Computed properties of Rb2ZrCl2I4 (C2/m)

The starting structure is a calculated one from the Alexandria database (agm004566204).

Method
r2SCAN: meta-GGA DFT (our DFT code), gave the structure
HSE06: hybrid DFT (our DFT code), relaxed for itself
PBEsol: plane-wave DFT (our DFT code), relaxed for itself
PET-OMat-S: machine-learned potential, relaxed for itself

Computing times, on virtual CPUs of a shared AMD EPYC server
Method | k-points | One run
r2SCAN (our DFT code) | 4×4×4 | 68 s on 1 CPU
r2SCAN (VASP) | 4×4×4 | not given
PBEsol (our DFT code) | 4×4×4 | 40 s on 1 CPU
MS0 (VASP) | 4×4×4 | not given
r2SCAN+rVV10 (our DFT code) | 4×4×4 | 43 s on 1 CPU
HSE06 (our DFT code) | 4×4×4 | 57 s on 4 CPUs
sX-LDA (VASP) | 3×3×3 | not given
PET-OMat-S | n/a | under 1 s on 1 CPU
One run is the wall time to compute the 9-atom cell from scratch, at fixed geometry with those k-points, plus any analysis of its bands, orbitals and charges, which differs between methods. Semilocal runs correct the energies, forces and stresses of sX-LDA (VASP) for a coarse k-mesh, and a single run's time leaves them out.

Spin-orbit coupling is left out of the properties listed below, though the crystal holds I. The formation energy's elemental references include the I2 molecule.

Structure
The crystal is monoclinic (C2/m). Its primitive cell in POSCAR format:
Rb2ZrCl2I4
1.0
6.5312 -4.1044 0.141
6.5312 4.1044 0.141
-1.1823 0 6.4832
Cl Rb Zr I
2 2 1 4
Direct
0.1465 0.1465 0.2813
0.8535 0.8535 0.7187
0.3394 0.3394 0.7071
0.6606 0.6606 0.2929
0 0 0
0.8507 0.3512 0.7947
0.1493 0.6488 0.2053
0.6488 0.1493 0.2053
0.3512 0.8507 0.7947

Zr has 2 Cl at 2.44 and 4 I at 2.89 Å.

Properties
Band gap (eV): r2SCAN gives 2.26, HSE06 gives 2.94, PBEsol gives 1.88
Formation energy (eV/atom): r2SCAN gives −1.792, HSE06 gives −1.657, PBEsol gives −1.604, PET-OMat-S gives −1.604
Volume per atom (Å³): r2SCAN gives 38.77, HSE06 gives 40.57, PBEsol gives 36.72, PET-OMat-S gives 41.43
Highest TO phonon at Γ (cm⁻¹): PBEsol gives 309, PET-OMat-S gives 292

In r2SCAN the gap is nearly direct; the valence edge is mainly I p; the conduction edge is mainly Zr d.

Stability
At 0 K, PBEsol finds a vibration that is very soft or unstable.